Computed properties of RuPt2AgAl4 (Pmmm)

This crystal was built from CoPt2AgAl4 (Pmmm; itself made from CoNiAl2 by substitution) by replacing Co by Ru.

Method
Structure relaxed by PBEsol in our DFT code. Relaxed separately: the hybrid HSE06 (our DFT code) and the machine-learned potential MACE-MPA-0.

Computing times, on virtual CPUs of a shared AMD EPYC server
Method | k-points | One run
PBEsol (our DFT code) | 12×6×6 | 45 s on 1 CPU
r2SCAN (VASP) | 12×6×6 | not given
mBEEF (VASP) | 12×6×6 | not given
HSE06 (our DFT code) | 10×5×5 | 53 s on 4 CPUs
MACE-MPA-0 | n/a | under 1 s on 1 CPU
One run is the wall time to compute the 8-atom cell from scratch, at fixed geometry with those k-points, plus any analysis of its bands, orbitals and charges, which differs between methods.

HSE06 tends to make a metal's bands too wide and its moments too large, so a GGA is often nearer to measurement. The density of states is a broadened average over interpolated bands, and can be 20% or more from the value at the Fermi level itself.

Structure
The crystal is orthorhombic (Pmmm). Its primitive cell in JSON:
{"lattice_angstrom": [[3.0748, 0.0, 0.0], [0.0, 5.8712, 0.0], [0.0, 0.0, 6.3324]], "species": ["Al", "Al", "Al", "Al", "Ru", "Ag", "Pt", "Pt"], "fractional": [[0.0, 0.7498, 0.7633], [0.0, 0.2502, 0.7633], [0.0, 0.7498, 0.2367], [0.0, 0.2502, 0.2367], [0.5, 0.0, 0.0], [0.5, 0.0, 0.5], [0.5, 0.5, 0.0], [0.5, 0.5, 0.5]]}

Stability
At 0 K, MACE-MPA-0 finds no imaginary vibration in a supercell of 16 atoms.

Properties
Formation energy (eV/atom): PBEsol gives −0.690, HSE06 gives −0.819, MACE-MPA-0 gives −0.692
Volume per atom (Å³): PBEsol gives 14.29, HSE06 gives 14.40, MACE-MPA-0 gives 14.57
Bulk modulus (GPa): MACE-MPA-0 gives 171
Density of states at E_F (states/eV per atom): PBEsol gives 0.31, HSE06 gives 0.24

It has no band gap in PBEsol. It has none in HSE06 either.